Relaxed structures: Ag5Cu3

One point defect at a time was put into Ag5Cu3: Ag vacancy (site 2 of 4); Ag vacancy (site 3 of 4). The perfect cell has 32 atoms. Its lattice was held, and the atoms relaxed.

Ag5Cu3 (P-4m2), relaxed in r2SCAN (VASP):
{"group": "P-4m2", "cell": {"a": 3.914, "c": 7.949}, "sites": [["Ag", "1b", 0.5, 0.5, 0], ["Ag", "1c", 0.5, 0.5, 0.5], ["Ag", "1d", 0, 0, 0.5], ["Ag", "2g", 0, 0.5, 0.7581], ["Cu", "1a", 0, 0, 0], ["Cu", "2g", 0, 0.5, 0.2383]]}

Ag5Cu3 (P-4m2), relaxed in PBEsol (VASP):
{"group": "P-4m2", "cell": {"a": 3.875, "c": 7.862}, "sites": [["Ag", "1b", 0.5, 0.5, 0], ["Ag", "1c", 0.5, 0.5, 0.5], ["Ag", "1d", 0, 0, 0.5], ["Ag", "2g", 0, 0.5, 0.7577], ["Cu", "1a", 0, 0, 0], ["Cu", "2g", 0, 0.5, 0.24]]}

A neutral Ag vacancy (site 2 of 4) in Ag5Cu3 (P-4m2), 32-atom cell, relaxed in r2SCAN (VASP):
{"group": "I-4m2", "cell": {"a": 7.828, "c": 15.898}, "sites": [["Ag", "2a", 0, 0, 0], ["Ag", "2b", 0, 0, 0.5], ["Ag", "2d", 0, 0.5, 0.75], ["Ag", "4e", 0, 0, 0.2469], ["Ag", "4f", 0, 0.5, 0.5038], ["Ag", "8h", 0.2359, 0.2641, 0.25], ["Ag", "8i", 0, 0.2482, 0.6243], ["Ag", "8i", 0, 0.2579, 0.12], ["Cu", "8g", 0.2492, 0.2492, 0.5], ["Cu", "8i", 0, 0.2478, 0.8786], ["Cu", "8i", 0, 0.249, 0.3831]]}

A neutral Ag vacancy (site 2 of 4) in Ag5Cu3 (P-4m2), 32-atom cell, relaxed in PBEsol (VASP):
{"group": "I-4m2", "cell": {"a": 7.751, "c": 15.723}, "sites": [["Ag", "2a", 0, 0, 0], ["Ag", "2b", 0, 0, 0.5], ["Ag", "2d", 0, 0.5, 0.75], ["Ag", "4e", 0, 0, 0.2475], ["Ag", "4f", 0, 0.5, 0.5034], ["Ag", "8h", 0.2373, 0.2627, 0.25], ["Ag", "8i", 0, 0.2485, 0.6241], ["Ag", "8i", 0, 0.2576, 0.1206], ["Cu", "8g", 0.2496, 0.2496, 0.5], ["Cu", "8i", 0, 0.2477, 0.8779], ["Cu", "8i", 0, 0.2492, 0.3822]]}

A neutral Ag vacancy (site 3 of 4) in Ag5Cu3 (P-4m2), 32-atom cell, relaxed in r2SCAN (VASP):
{"group": "I-4m2", "cell": {"a": 7.828, "c": 15.898}, "sites": [["Ag", "2c", 0, 0.5, 0.25], ["Ag", "4e", 0, 0, 0.247], ["Ag", "8g", 0.2493, 0.2493, 0], ["Ag", "8h", 0.2381, 0.2619, 0.75], ["Ag", "8i", 0, 0.251, 0.3767], ["Ag", "8i", 0, 0.2639, 0.8785], ["Cu", "2a", 0, 0, 0], ["Cu", "2b", 0, 0, 0.5], ["Cu", "4f", 0, 0.5, 0.0031], ["Cu", "8i", 0, 0.2435, 0.6176], ["Cu", "8i", 0, 0.2454, 0.1209]]}

A neutral Ag vacancy (site 3 of 4) in Ag5Cu3 (P-4m2), 32-atom cell, relaxed in PBEsol (VASP):
{"group": "I-4m2", "cell": {"a": 7.751, "c": 15.723}, "sites": [["Ag", "2b", 0, 0, 0.5], ["Ag", "4f", 0, 0.5, 0.0024], ["Ag", "8g", 0.2392, 0.2392, 0], ["Ag", "8h", 0.2493, 0.2507, 0.25], ["Ag", "8i", 0, 0.2377, 0.1281], ["Ag", "8i", 0, 0.2492, 0.6268], ["Cu", "2c", 0, 0.5, 0.25], ["Cu", "2d", 0, 0.5, 0.75], ["Cu", "4e", 0, 0, 0.2525], ["Cu", "8i", 0, 0.2541, 0.3715], ["Cu", "8i", 0, 0.255, 0.8684]]}
